ErGdAg2Bi (P42/mnm)

The starting structure is that of Er2Au2Sn (P42/mnm), with the Er on one of its sites replaced by Gd, Sn replaced by Bi, and Au replaced by Ag.

Method
VASP relaxed the atoms and the lattice in PBE+U, with PBE PAW potentials (Ag, Gd, Er_3, Bi), a 520 eV cutoff, Gaussian smearing of 0.1 eV, U = 6 eV on Gd f and 3×3×4 k-points along the computed cell's own vectors. The spins are collinear and spin–orbit coupling is left out, so no moment has an orbital part. An atom's moment is the part within a sphere round it, so the atoms' moments needn't add up to the cell's. In a test, a search of spin orders like the one below ended with antiparallel spins for three in four known antiferromagnets, and with parallel ones for seven in eight ferromagnets.

Computing times, on virtual CPUs of a shared server
Method | k-points | Work | Runs | Total CPU time
PBE+U (VASP) | 3×3×4 | 1 cell of 20 atoms, relaxed | 13 | 36 h
A total includes any relaxation, mostly from another method's geometry, and further runs for band edges, spin states, other properties or references, whose cells and meshes can differ.

The 4f electrons of Er are frozen in the core, as in Er³⁺, so no computed moment includes theirs. By Hund's rules the free ion has 9 μB, from spin and orbit together, and a crystal's field can lower that. The PBE+U formation energy is against the pure elements, each relaxed by the same method, and has no fitted corrections. In a test on known compounds, such values lay typically 0.05 eV per atom from measured enthalpies, and over 0.18 in one case of ten. It doesn't show whether the crystal is stable against other compounds.

Structure
The crystal is tetragonal (P42/mnm). Its 20-atom cell in extended XYZ format, in Å:
20
Lattice="7.8022 0 0 0 7.8022 0 0 0 8.3161" pbc="T T T"
Ag 0.972 6.831 6.213
Ag 6.831 0.972 2.103
Ag 2.929 2.929 2.055
Ag 4.873 4.873 6.261
Ag 4.873 4.873 2.055
Ag 6.831 0.972 6.213
Ag 2.929 2.929 6.261
Ag 0.972 6.831 2.103
Gd 1.323 1.323 0
Gd 2.578 5.224 4.158
Gd 5.224 2.578 4.158
Gd 6.479 6.479 0
Er 2.574 5.228 0
Er 5.228 2.574 0
Er 6.475 6.475 4.158
Er 1.327 1.327 4.158
Bi 0 3.901 6.237
Bi 3.901 0 2.079
Bi 0 3.901 2.079
Bi 3.901 0 6.237

Spin moments in μB, without the 4f electrons of Er, in the same order of atoms:
PBE+U: 0.00 0.00 0.00 0.00 0.00 0.00 0.00 0.00 6.95 6.95 6.95 6.95 −0.02 −0.02 −0.02 −0.02 −0.04 −0.04 −0.04 −0.04

Results
Net spin moment of the 20-atom cell, without the 4f electrons of Er: PBE+U gives 28.98 μB
Formation energy: PBE+U gives −0.399 eV/atom
Volume: PBE+U gives 25.31 Å³ per atom

In PBE+U the state given has parallel spins, and no gap or one of under 0.1 eV. Its spins started with sizes of 7 μB on Gd. The crystal was first relaxed from a start with parallel spins, and two other patterns of signs were then tried at that geometry. The first state is the one given. The nearest other had antiparallel spins that cancel, and lay within 1 meV per atom of Gd of it, above or below. So small a difference leaves the true order open. The relaxation kept the symmetry of the atoms and their starting spins. Any distortions of under 0.02 Å were then averaged out.